Relaxed structures: NbW3

In NbW3, every W atom was replaced by Mo, Ta or Re. Each began in the structure of NbW3, and the atoms and the lattice relaxed within its symmetry.

NbW3 (P42/mmc), relaxed in optB88-vdW (VASP):
{"group": "P4_2/mmc", "cell": {"a": 5.14, "c": 5.086}, "sites": [["Nb", "2e", 0, 0, 0.25], ["W", "2c", 0, 0.5, 0], ["W", "4k", 0.2506, 0.5, 0.5]]}

NbW3 (P42/mmc), relaxed in vdW-DF3-opt2 (Quantum ESPRESSO):
{"group": "P4_2/mmc", "cell": {"a": 5.112, "c": 5.056}, "sites": [["Nb", "2e", 0, 0, 0.25], ["W", "2c", 0, 0.5, 0], ["W", "4k", 0.2507, 0.5, 0.5]]}

NbW3 (P42/mmc), relaxed in r2SCAN+SOC (our DFT code):
{"group": "P4_2/mmc", "cell": {"a": 5.124, "c": 5.054}, "sites": [["Nb", "2e", 0, 0, 0.25], ["W", "2c", 0, 0.5, 0], ["W", "4k", 0.2509, 0.5, 0.5]]}

NbW3 (P42/mmc), relaxed in HSEsol+SOC (our DFT code):
{"group": "P4_2/mmc", "cell": {"a": 5.089, "c": 5.005}, "sites": [["Nb", "2e", 0, 0, 0.25], ["W", "2c", 0, 0.5, 0], ["W", "4k", 0.2507, 0.5, 0.5]]}

NbMo3 (P42/mmc), relaxed in PBEsol (our DFT code):
{"group": "P4_2/mmc", "cell": {"a": 5.042, "c": 5.062}, "sites": [["Mo", "2c", 0, 0.5, 0], ["Mo", "4k", 0.2508, 0.5, 0.5], ["Nb", "2e", 0, 0, 0.25]]}

NbMo3 (P42/mmc), relaxed in optB88-vdW (VASP):
{"group": "P4_2/mmc", "cell": {"a": 5.089, "c": 5.118}, "sites": [["Mo", "2c", 0, 0.5, 0], ["Mo", "4k", 0.2505, 0.5, 0.5], ["Nb", "2e", 0, 0, 0.25]]}

NbMo3 (P42/mmc), relaxed in vdW-DF3-opt2 (Quantum ESPRESSO):
{"group": "P4_2/mmc", "cell": {"a": 5.061, "c": 5.085}, "sites": [["Mo", "2c", 0, 0.5, 0], ["Mo", "4k", 0.2507, 0.5, 0.5], ["Nb", "2e", 0, 0, 0.25]]}

NbMo3 (P42/mmc), relaxed in r2SCAN+SOC (our DFT code):
{"group": "P4_2/mmc", "cell": {"a": 5.076, "c": 5.1}, "sites": [["Mo", "2c", 0, 0.5, 0], ["Mo", "4k", 0.2507, 0.5, 0.5], ["Nb", "2e", 0, 0, 0.25]]}

NbMo3 (P42/mmc), relaxed in HSE06 (our DFT code):
{"group": "P4_2/mmc", "cell": {"a": 5.057, "c": 5.062}, "sites": [["Mo", "2c", 0, 0.5, 0], ["Mo", "4k", 0.2502, 0.5, 0.5], ["Nb", "2e", 0, 0, 0.25]]}

NbMo3 (P42/mmc), relaxed in HSEsol+SOC (our DFT code):
{"group": "P4_2/mmc", "cell": {"a": 5.03, "c": 5.03}, "sites": [["Mo", "2c", 0, 0.5, 0], ["Mo", "4k", 0.2504, 0.5, 0.5], ["Nb", "2e", 0, 0, 0.25]]}

NbTa3 (P42/mmc), relaxed in PBEsol (our DFT code):
{"group": "P4_2/mmc", "cell": {"a": 5.336, "c": 5.08}, "sites": [["Nb", "2e", 0, 0, 0.25], ["Ta", "2c", 0, 0.5, 0], ["Ta", "4k", 0.2522, 0.5, 0.5]]}

NbTa3 (P42/mmc), relaxed in vdW-DF3-opt2 (Quantum ESPRESSO):
{"group": "P4_2/mmc", "cell": {"a": 5.353, "c": 5.095}, "sites": [["Nb", "2e", 0, 0, 0.25], ["Ta", "2c", 0, 0.5, 0], ["Ta", "4k", 0.2522, 0.5, 0.5]]}

NbTa3 (P42/mmc), relaxed in r2SCAN+SOC (our DFT code):
{"group": "P4_2/mmc", "cell": {"a": 5.368, "c": 5.129}, "sites": [["Nb", "2e", 0, 0, 0.25], ["Ta", "2c", 0, 0.5, 0], ["Ta", "4k", 0.2523, 0.5, 0.5]]}

NbTa3 (P42/mmc), relaxed in HSE06 (our DFT code):
{"group": "P4_2/mmc", "cell": {"a": 5.333, "c": 5.204}, "sites": [["Nb", "2e", 0, 0, 0.25], ["Ta", "2c", 0, 0.5, 0], ["Ta", "4k", 0.2512, 0.5, 0.5]]}

NbTa3 (P42/mmc), relaxed in HSEsol+SOC (our DFT code):
{"group": "P4_2/mmc", "cell": {"a": 5.308, "c": 5.139}, "sites": [["Nb", "2e", 0, 0, 0.25], ["Ta", "2c", 0, 0.5, 0], ["Ta", "4k", 0.2517, 0.5, 0.5]]}

NbRe3 (P42/mmc), relaxed in r2SCAN (our DFT code):
{"group": "P4_2/mmc", "cell": {"a": 5.028, "c": 4.914}, "sites": [["Nb", "2e", 0, 0, 0.25], ["Re", "2c", 0, 0.5, 0], ["Re", "4k", 0.2496, 0.5, 0.5]]}

NbRe3 (P42/mmc), relaxed in PBEsol (our DFT code):
{"group": "P4_2/mmc", "cell": {"a": 5.005, "c": 4.894}, "sites": [["Nb", "2e", 0, 0, 0.25], ["Re", "2c", 0, 0.5, 0], ["Re", "4k", 0.2494, 0.5, 0.5]]}

NbRe3 (P42/mmc), relaxed in vdW-DF3-opt2 (Quantum ESPRESSO):
{"group": "P4_2/mmc", "cell": {"a": 5.024, "c": 4.917}, "sites": [["Nb", "2e", 0, 0, 0.25], ["Re", "2c", 0, 0.5, 0], ["Re", "4k", 0.2492, 0.5, 0.5]]}

NbRe3 (P42/mmc), relaxed in r2SCAN+SOC (our DFT code):
{"group": "P4_2/mmc", "cell": {"a": 5.03, "c": 4.917}, "sites": [["Nb", "2e", 0, 0, 0.25], ["Re", "2c", 0, 0.5, 0], ["Re", "4k", 0.2498, 0.5, 0.5]]}

NbRe3 (P42/mmc), relaxed in HSE06 (our DFT code):
{"group": "P4_2/mmc", "cell": {"a": 5.014, "c": 4.882}, "sites": [["Nb", "2e", 0, 0, 0.25], ["Re", "2c", 0, 0.5, 0], ["Re", "4k", 0.2499, 0.5, 0.5]]}

NbRe3 (P42/mmc), relaxed in HSEsol+SOC (our DFT code):
{"group": "P4_2/mmc", "cell": {"a": 4.992, "c": 4.862}, "sites": [["Nb", "2e", 0, 0, 0.25], ["Re", "2c", 0, 0.5, 0], ["Re", "4k", 0.2505, 0.5, 0.5]]}

NbTa3 (P42/mmc), held on the lattice of NbW3, relaxed in r2SCAN (our DFT code):
{"group": "P4_2/mmc", "cell": {"a": 5.12, "c": 5.062}, "sites": [["Nb", "2e", 0, 0, 0.25], ["Ta", "2c", 0, 0.5, 0], ["Ta", "4k", 0.2509, 0.5, 0.5]]}

NbTa3 (P42/mmc), held on the lattice of NbW3, relaxed in PBEsol (our DFT code):
{"group": "P4_2/mmc", "cell": {"a": 5.093, "c": 5.035}, "sites": [["Nb", "2e", 0, 0, 0.25], ["Ta", "2c", 0, 0.5, 0], ["Ta", "4k", 0.2507, 0.5, 0.5]]}

NbTa3 (P42/mmc), held on the lattice of NbW3, relaxed in vdW-DF3-opt2 (Quantum ESPRESSO):
{"group": "P4_2/mmc", "cell": {"a": 5.112, "c": 5.056}, "sites": [["Nb", "2e", 0, 0, 0.25], ["Ta", "2c", 0, 0.5, 0], ["Ta", "4k", 0.2506, 0.5, 0.5]]}

NbTa3 (P42/mmc), held on the lattice of NbW3, relaxed in r2SCAN+SOC (our DFT code):
{"group": "P4_2/mmc", "cell": {"a": 5.124, "c": 5.054}, "sites": [["Nb", "2e", 0, 0, 0.25], ["Ta", "2c", 0, 0.5, 0], ["Ta", "4k", 0.2512, 0.5, 0.5]]}

NbTa3 (P42/mmc), held on the lattice of NbW3, relaxed in HSE06 (our DFT code):
{"group": "P4_2/mmc", "cell": {"a": 5.11, "c": 5.04}, "sites": [["Nb", "2e", 0, 0, 0.25], ["Ta", "2c", 0, 0.5, 0], ["Ta", "4k", 0.251, 0.5, 0.5]]}

NbTa3 (P42/mmc), held on the lattice of NbW3, relaxed in HSEsol+SOC (our DFT code):
{"group": "P4_2/mmc", "cell": {"a": 5.09, "c": 5.005}, "sites": [["Nb", "2e", 0, 0, 0.25], ["Ta", "2c", 0, 0.5, 0], ["Ta", "4k", 0.2513, 0.5, 0.5]]}
